Relaxed structures: CoPt3Ni4

In CoPt3Ni4, a fraction x of the Ni atoms was replaced by Cu. Every composition used one cell of 16 atoms with 8 of these sites, and the atoms and the lattice relaxed.

CoPt3Ni4 (C2), spin-polarized, relaxed in r2SCAN:
{"group": "C2", "cell": {"a": 5.225, "b": 14.74, "c": 3.627, "beta": 133.94}, "sites": [["Co", "2b", 0, 0.2512, 0.5], ["Ni", "2a", 0, 0.3683, 0], ["Ni", "2a", 0, 0.6312, 0], ["Ni", "2b", 0, 0.7493, 0.5], ["Ni", "2b", 0, 0.9996, 0.5], ["Pt", "2a", 0, 0.131, 0], ["Pt", "2a", 0, 0.8691, 0], ["Pt", "2b", 0, 0.5003, 0.5]]}

CoPt3Ni4 (started in C2), spin-polarized, relaxed in PBEsol (doubtful: it relaxed to a cell whose proportions differ from the given one's by over 8%):
{"group": "Imm2", "cell": {"a": 3.586, "b": 3.704, "c": 14.799}, "sites": [["Co", "2a", 0, 0, 0.2508], ["Ni", "2a", 0, 0, 0.7492], ["Ni", "2a", 0, 0, 0.9985], ["Ni", "2b", 0, 0.5, 0.1307], ["Ni", "2b", 0, 0.5, 0.8697], ["Pt", "2a", 0, 0, 0.501], ["Pt", "2b", 0, 0.5, 0.3692], ["Pt", "2b", 0, 0.5, 0.6309]]}

CoPt3CuNi3 (C2), spin-polarized, relaxed in PBEsol (doubtful: it relaxed to a cell whose proportions differ from the given one's by over 8%):
{"group": "C2", "cell": {"a": 5.173, "b": 14.817, "c": 5.176, "beta": 91.88}, "sites": [["Co", "2a", 0, 0.2514, 0], ["Co", "2b", 0, 0.7499, 0.5], ["Cu", "2a", 0, 0.7488, 0], ["Cu", "2b", 0, 0.5, 0.5], ["Ni", "2a", 0, 0.9981, 0], ["Ni", "2b", 0, 0.2499, 0.5], ["Ni", "4c", 0.2496, 0.6303, 0.2508], ["Ni", "4c", 0.2499, 0.3696, 0.2502], ["Pt", "2a", 0, 0.5012, 0], ["Pt", "2b", 0, 0.0002, 0.5], ["Pt", "4c", 0.2466, 0.1309, 0.2491], ["Pt", "4c", 0.2496, 0.8694, 0.2498]]}

Co2Pt6Cu5Ni3 (C2), spin-polarized, relaxed in PBEsol (doubtful: it relaxed to a cell whose proportions differ from the given one's by over 8%):
{"group": "C2", "cell": {"a": 5.188, "b": 14.92, "c": 5.194, "beta": 91.68}, "sites": [["Co", "2a", 0, 0.2502, 0], ["Co", "2b", 0, 0.7505, 0.5], ["Cu", "2a", 0, 0.9991, 0], ["Cu", "4c", 0.2489, 0.8708, 0.7509], ["Cu", "4c", 0.2493, 0.1295, 0.7505], ["Ni", "2a", 0, 0.75, 0], ["Ni", "2b", 0, 0.2495, 0.5], ["Ni", "2b", 0, 0.4987, 0.5], ["Pt", "2a", 0, 0.5005, 0], ["Pt", "2b", 0, 0.0007, 0.5], ["Pt", "4c", 0.2476, 0.3682, 0.7477], ["Pt", "4c", 0.2479, 0.6319, 0.7485]]}

CoPt3Cu3Ni (C2), spin-polarized, relaxed in r2SCAN:
{"group": "C2", "cell": {"a": 5.232, "b": 15.09, "c": 3.668, "beta": 134.47}, "sites": [["Co", "2a", 0, 0.2492, 0], ["Cu", "2a", 0, 0.9987, 0], ["Cu", "2b", 0, 0.3722, 0.5], ["Cu", "2b", 0, 0.6293, 0.5], ["Ni", "2a", 0, 0.751, 0], ["Pt", "2a", 0, 0.5002, 0], ["Pt", "2b", 0, 0.1315, 0.5], ["Pt", "2b", 0, 0.8678, 0.5]]}

CoPt3Cu3Ni (C2), spin-polarized, relaxed in PBEsol (doubtful: it relaxed to a cell whose proportions differ from the given one's by over 8%):
{"group": "C2", "cell": {"a": 5.204, "b": 14.915, "c": 3.626, "beta": 134.12}, "sites": [["Co", "2a", 0, 0.7499, 0], ["Cu", "2a", 0, 0.0008, 0], ["Cu", "2b", 0, 0.3702, 0.5], ["Cu", "2b", 0, 0.6295, 0.5], ["Ni", "2a", 0, 0.25, 0], ["Pt", "2a", 0, 0.4995, 0], ["Pt", "2b", 0, 0.1325, 0.5], ["Pt", "2b", 0, 0.8676, 0.5]]}

CoPt3Cu4 (C2), spin-polarized, relaxed in r2SCAN:
{"group": "C2", "cell": {"a": 5.34, "b": 14.687, "c": 3.705, "beta": 133.91}, "sites": [["Co", "2a", 0, 0.7488, 0], ["Cu", "2a", 0, 0, 0], ["Cu", "2a", 0, 0.2507, 0], ["Cu", "2b", 0, 0.3713, 0.5], ["Cu", "2b", 0, 0.6286, 0.5], ["Pt", "2a", 0, 0.5001, 0], ["Pt", "2b", 0, 0.132, 0.5], ["Pt", "2b", 0, 0.8684, 0.5]]}

CoPt3Cu4 (C2), spin-polarized, relaxed in PBEsol (doubtful: it relaxed to a cell whose proportions differ from the given one's by over 8%):
{"group": "C2", "cell": {"a": 5.248, "b": 14.812, "c": 3.651, "beta": 134.06}, "sites": [["Co", "2a", 0, 0.7497, 0], ["Cu", "2a", 0, 0.0007, 0], ["Cu", "2a", 0, 0.2506, 0], ["Cu", "2b", 0, 0.371, 0.5], ["Cu", "2b", 0, 0.6286, 0.5], ["Pt", "2a", 0, 0.4994, 0], ["Pt", "2b", 0, 0.1323, 0.5], ["Pt", "2b", 0, 0.8678, 0.5]]}
